Relaxed structures: Cs3ClBr2

In Cs3ClBr2, a fraction x of the Cs atoms was replaced by Rb. Every composition used one cell of 12 atoms with 6 of these sites, and the atoms and the lattice relaxed.

Cs3ClBr2 (Immm), relaxed in HSE06 (our DFT code):
{"group": "Immm", "cell": {"a": 5.118, "b": 7.262, "c": 15.383}, "sites": [["Br", "4j", 0, 0.5, 0.3319], ["Cl", "2d", 0, 0.5, 0], ["Cs", "2a", 0, 0, 0], ["Cs", "4i", 0, 0, 0.3404]]}

Cs3ClBr2 (Immm), relaxed in PBEsol (our DFT code):
{"group": "Immm", "cell": {"a": 5.009, "b": 7.108, "c": 15.061}, "sites": [["Br", "4j", 0, 0.5, 0.3314], ["Cl", "2d", 0, 0.5, 0], ["Cs", "2a", 0, 0, 0], ["Cs", "4i", 0, 0, 0.3407]]}

Cs3ClBr2 (Immm), relaxed in r2SCAN (our DFT code):
{"group": "Immm", "cell": {"a": 5.094, "b": 7.224, "c": 15.303}, "sites": [["Br", "4j", 0, 0.5, 0.3313], ["Cl", "2d", 0, 0.5, 0], ["Cs", "2a", 0, 0, 0], ["Cs", "4i", 0, 0, 0.3409]]}

Cs3ClBr2 (started in Immm), relaxed in vdW-DF2 (VASP):
{"group": "C2/m", "cell": {"a": 8.928, "b": 15.463, "c": 5.145, "beta": 125.19}, "sites": [["Br", "4h", 0, 0.1691, 0.5], ["Cl", "2d", 0, 0.5, 0.5], ["Cs", "2a", 0, 0, 0], ["Cs", "4g", 0, 0.3413, 0]]}

Cs3ClBr2 (Immm), relaxed in r2SCAN+D3(BJ) (our DFT code):
{"group": "Immm", "cell": {"a": 5.055, "b": 7.168, "c": 15.186}, "sites": [["Br", "4j", 0, 0.5, 0.331], ["Cl", "2d", 0, 0.5, 0], ["Cs", "2a", 0, 0, 0], ["Cs", "4i", 0, 0, 0.3411]]}

Cs3ClBr2 (Immm), relaxed in HSE12 (our DFT code):
{"group": "Immm", "cell": {"a": 5.108, "b": 7.248, "c": 15.355}, "sites": [["Br", "4j", 0, 0.5, 0.3319], ["Cl", "2d", 0, 0.5, 0], ["Cs", "2a", 0, 0, 0], ["Cs", "4i", 0, 0, 0.3405]]}

Cs3ClBr2 (started in Immm), relaxed in optB88-vdW (CP2K):
{"group": "C2/m", "cell": {"a": 8.765, "b": 15.191, "c": 5.049, "beta": 125.16}, "sites": [["Br", "4h", 0, 0.169, 0.5], ["Cl", "2d", 0, 0.5, 0.5], ["Cs", "2a", 0, 0, 0], ["Cs", "4g", 0, 0.3407, 0]]}

Cs5RbCl2Br4 (C2/m), relaxed in PBEsol (our DFT code):
{"group": "C2/m", "cell": {"a": 8.647, "b": 14.934, "c": 8.643, "beta": 109.87}, "sites": [["Br", "8j", 0.2436, 0.1644, 0.2443], ["Cl", "4i", 0.243, 0, 0.7535], ["Cs", "2d", 0, 0.5, 0.5], ["Cs", "4g", 0, 0.3412, 0], ["Cs", "4h", 0, 0.1608, 0.5], ["Rb", "2a", 0, 0, 0]]}

Cs5RbCl2Br4 (C2/m), relaxed in r2SCAN (our DFT code):
{"group": "C2/m", "cell": {"a": 8.785, "b": 15.164, "c": 8.778, "beta": 109.84}, "sites": [["Br", "8j", 0.2428, 0.164, 0.2436], ["Cl", "4i", 0.2417, 0, 0.7543], ["Cs", "2d", 0, 0.5, 0.5], ["Cs", "4g", 0, 0.3415, 0], ["Cs", "4h", 0, 0.161, 0.5], ["Rb", "2a", 0, 0, 0]]}

Cs5RbCl2Br4 (C2/m), relaxed in vdW-DF2 (VASP):
{"group": "C2/m", "cell": {"a": 8.87, "b": 15.324, "c": 8.866, "beta": 109.85}, "sites": [["Br", "8j", 0.2425, 0.1642, 0.2432], ["Cl", "4i", 0.2415, 0, 0.7538], ["Cs", "2d", 0, 0.5, 0.5], ["Cs", "4g", 0, 0.342, 0], ["Cs", "4h", 0, 0.1612, 0.5], ["Rb", "2a", 0, 0, 0]]}

Cs5RbCl2Br4 (C2/m), relaxed in r2SCAN+D3(BJ) (our DFT code):
{"group": "C2/m", "cell": {"a": 8.715, "b": 15.044, "c": 8.708, "beta": 109.82}, "sites": [["Br", "8j", 0.2425, 0.1641, 0.2432], ["Cl", "4i", 0.2411, 0, 0.754], ["Cs", "2d", 0, 0.5, 0.5], ["Cs", "4g", 0, 0.3419, 0], ["Cs", "4h", 0, 0.1614, 0.5], ["Rb", "2a", 0, 0, 0]]}

Cs5RbCl2Br4 (C2/m), relaxed in HSE12 (our DFT code):
{"group": "C2/m", "cell": {"a": 8.813, "b": 15.221, "c": 8.809, "beta": 109.87}, "sites": [["Br", "8j", 0.2436, 0.1638, 0.2446], ["Cl", "4i", 0.2431, 0, 0.7542], ["Cs", "2d", 0, 0.5, 0.5], ["Cs", "4g", 0, 0.3409, 0], ["Cs", "4h", 0, 0.1606, 0.5], ["Rb", "2a", 0, 0, 0]]}

Cs3Rb3Cl2Br4 (C2), relaxed in PBEsol (our DFT code):
{"group": "C2", "cell": {"a": 8.467, "b": 14.717, "c": 8.464, "beta": 109.52}, "sites": [["Br", "4c", 0.243, 0.3231, 0.7543], ["Br", "4c", 0.2447, 0.1725, 0.2462], ["Cl", "4c", 0.2438, 0.5042, 0.2447], ["Cs", "2a", 0, 0.998, 0], ["Cs", "2b", 0, 0.5002, 0.5], ["Cs", "2b", 0, 0.8425, 0.5], ["Rb", "2a", 0, 0.3412, 0], ["Rb", "2a", 0, 0.6597, 0], ["Rb", "2b", 0, 0.1588, 0.5]]}

Cs3Rb3Cl2Br4 (C2), relaxed in r2SCAN (our DFT code):
{"group": "C2", "cell": {"a": 8.586, "b": 14.923, "c": 8.581, "beta": 109.51}, "sites": [["Br", "4c", 0.2422, 0.322, 0.7546], ["Br", "4c", 0.2441, 0.173, 0.2458], ["Cl", "4c", 0.2428, 0.5047, 0.2437], ["Cs", "2a", 0, 0.9976, 0], ["Cs", "2b", 0, 0.5002, 0.5], ["Cs", "2b", 0, 0.8432, 0.5], ["Rb", "2a", 0, 0.3414, 0], ["Rb", "2a", 0, 0.6597, 0], ["Rb", "2b", 0, 0.1584, 0.5]]}

Cs3Rb3Cl2Br4 (C2), relaxed in vdW-DF2 (VASP):
{"group": "C2", "cell": {"a": 8.671, "b": 15.063, "c": 8.666, "beta": 109.48}, "sites": [["Br", "4c", 0.2417, 0.3214, 0.7545], ["Br", "4c", 0.2437, 0.1734, 0.2452], ["Cl", "4c", 0.2426, 0.5049, 0.2434], ["Cs", "2a", 0, 0.9972, 0], ["Cs", "2b", 0, 0.5003, 0.5], ["Cs", "2b", 0, 0.8438, 0.5], ["Rb", "2a", 0, 0.3425, 0], ["Rb", "2a", 0, 0.6594, 0], ["Rb", "2b", 0, 0.1575, 0.5]]}

Cs3Rb3Cl2Br4 (C2), relaxed in r2SCAN+D3(BJ) (our DFT code):
{"group": "C2", "cell": {"a": 8.514, "b": 14.804, "c": 8.508, "beta": 109.53}, "sites": [["Br", "4c", 0.2417, 0.3215, 0.7542], ["Br", "4c", 0.2438, 0.1733, 0.2454], ["Cl", "4c", 0.2425, 0.5049, 0.2433], ["Cs", "2a", 0, 0.9972, 0], ["Cs", "2b", 0, 0.5003, 0.5], ["Cs", "2b", 0, 0.8437, 0.5], ["Rb", "2a", 0, 0.3419, 0], ["Rb", "2a", 0, 0.6599, 0], ["Rb", "2b", 0, 0.1577, 0.5]]}

Cs3Rb3Cl2Br4 (C2), relaxed in HSE12 (our DFT code):
{"group": "C2", "cell": {"a": 8.624, "b": 14.983, "c": 8.621, "beta": 109.5}, "sites": [["Br", "4c", 0.2431, 0.3234, 0.755], ["Br", "4c", 0.2447, 0.1721, 0.2466], ["Cl", "4c", 0.2438, 0.5043, 0.2449], ["Cs", "2a", 0, 0.9984, 0], ["Cs", "2b", 0, 0.5002, 0.5], ["Cs", "2b", 0, 0.8421, 0.5], ["Rb", "2a", 0, 0.3406, 0], ["Rb", "2a", 0, 0.6596, 0], ["Rb", "2b", 0, 0.1596, 0.5]]}

Cs3Rb3Cl2Br4 (C2), relaxed in optB88-vdW (CP2K):
{"group": "C2", "cell": {"a": 8.53, "b": 14.807, "c": 8.525, "beta": 109.48}, "sites": [["Br", "4c", 0.2421, 0.3221, 0.7541], ["Br", "4c", 0.2439, 0.1732, 0.2455], ["Cl", "4c", 0.2433, 0.5046, 0.2442], ["Cs", "2a", 0, 0.9977, 0], ["Cs", "2b", 0, 0.5003, 0.5], ["Cs", "2b", 0, 0.8427, 0.5], ["Rb", "2a", 0, 0.3426, 0], ["Rb", "2a", 0, 0.6595, 0], ["Rb", "2b", 0, 0.1575, 0.5]]}

CsRb5Cl2Br4 (C2/m), relaxed in PBEsol (our DFT code):
{"group": "C2/m", "cell": {"a": 8.325, "b": 14.454, "c": 8.322, "beta": 109.48}, "sites": [["Br", "8j", 0.2437, 0.1727, 0.2448], ["Cl", "4i", 0.2432, 0, 0.7544], ["Cs", "2d", 0, 0.5, 0.5], ["Rb", "2a", 0, 0, 0], ["Rb", "4g", 0, 0.3422, 0], ["Rb", "4h", 0, 0.1597, 0.5]]}

CsRb5Cl2Br4 (C2/m), relaxed in r2SCAN (our DFT code):
{"group": "C2/m", "cell": {"a": 8.431, "b": 14.628, "c": 8.427, "beta": 109.45}, "sites": [["Br", "8j", 0.2431, 0.1732, 0.2443], ["Cl", "4i", 0.2423, 0, 0.755], ["Cs", "2d", 0, 0.5, 0.5], ["Rb", "2a", 0, 0, 0], ["Rb", "4g", 0, 0.3426, 0], ["Rb", "4h", 0, 0.1597, 0.5]]}

CsRb5Cl2Br4 (C2/m), relaxed in vdW-DF2 (VASP):
{"group": "C2/m", "cell": {"a": 8.511, "b": 14.769, "c": 8.507, "beta": 109.44}, "sites": [["Br", "8j", 0.2428, 0.1737, 0.2439], ["Cl", "4i", 0.2419, 0, 0.7548], ["Cs", "2d", 0, 0.5, 0.5], ["Rb", "2a", 0, 0, 0], ["Rb", "4g", 0, 0.3435, 0], ["Rb", "4h", 0, 0.1592, 0.5]]}

CsRb5Cl2Br4 (C2/m), relaxed in r2SCAN+D3(BJ) (our DFT code):
{"group": "C2/m", "cell": {"a": 8.36, "b": 14.504, "c": 8.354, "beta": 109.46}, "sites": [["Br", "8j", 0.2429, 0.1736, 0.2439], ["Cl", "4i", 0.2418, 0, 0.7547], ["Cs", "2d", 0, 0.5, 0.5], ["Rb", "2a", 0, 0, 0], ["Rb", "4g", 0, 0.3432, 0], ["Rb", "4h", 0, 0.1596, 0.5]]}

CsRb5Cl2Br4 (C2/m), relaxed in HSE12 (our DFT code):
{"group": "C2/m", "cell": {"a": 8.472, "b": 14.703, "c": 8.469, "beta": 109.47}, "sites": [["Br", "8j", 0.2437, 0.1724, 0.2451], ["Cl", "4i", 0.2433, 0, 0.755], ["Cs", "2d", 0, 0.5, 0.5], ["Rb", "2a", 0, 0, 0], ["Rb", "4g", 0, 0.3417, 0], ["Rb", "4h", 0, 0.1597, 0.5]]}

Rb3ClBr2 (Immm), relaxed in HSE06 (our DFT code):
{"group": "Immm", "cell": {"a": 4.851, "b": 6.884, "c": 14.584}, "sites": [["Br", "4j", 0, 0.5, 0.332], ["Cl", "2d", 0, 0.5, 0], ["Rb", "2a", 0, 0, 0], ["Rb", "4i", 0, 0, 0.3407]]}

Rb3ClBr2 (Immm), relaxed in PBEsol (our DFT code):
{"group": "Immm", "cell": {"a": 4.761, "b": 6.757, "c": 14.318}, "sites": [["Br", "4j", 0, 0.5, 0.3315], ["Cl", "2d", 0, 0.5, 0], ["Rb", "2a", 0, 0, 0], ["Rb", "4i", 0, 0, 0.3408]]}

Rb3ClBr2 (started in Immm), relaxed in vdW-DF2 (VASP):
{"group": "C2/m", "cell": {"a": 8.44, "b": 14.62, "c": 4.863, "beta": 125.18}, "sites": [["Br", "4h", 0, 0.1688, 0.5], ["Cl", "2d", 0, 0.5, 0.5], ["Rb", "2a", 0, 0, 0], ["Rb", "4g", 0, 0.3414, 0]]}

Rb3ClBr2 (Immm), relaxed in r2SCAN+D3(BJ) (our DFT code):
{"group": "Immm", "cell": {"a": 4.777, "b": 6.775, "c": 14.354}, "sites": [["Br", "4j", 0, 0.5, 0.3312], ["Cl", "2d", 0, 0.5, 0], ["Rb", "2a", 0, 0, 0], ["Rb", "4i", 0, 0, 0.341]]}

Rb3ClBr2 (Immm), relaxed in HSE12 (our DFT code):
{"group": "Immm", "cell": {"a": 4.841, "b": 6.871, "c": 14.556}, "sites": [["Br", "4j", 0, 0.5, 0.332], ["Cl", "2d", 0, 0.5, 0], ["Rb", "2a", 0, 0, 0], ["Rb", "4i", 0, 0, 0.3407]]}

Rb3ClBr2 (Immm), relaxed in optB88-vdW (CP2K):
{"group": "Immm", "cell": {"a": 4.794, "b": 6.803, "c": 14.42}, "sites": [["Br", "4j", 0, 0.5, 0.3311], ["Cl", "2d", 0, 0.5, 0], ["Rb", "2a", 0, 0, 0], ["Rb", "4i", 0, 0, 0.3413]]}
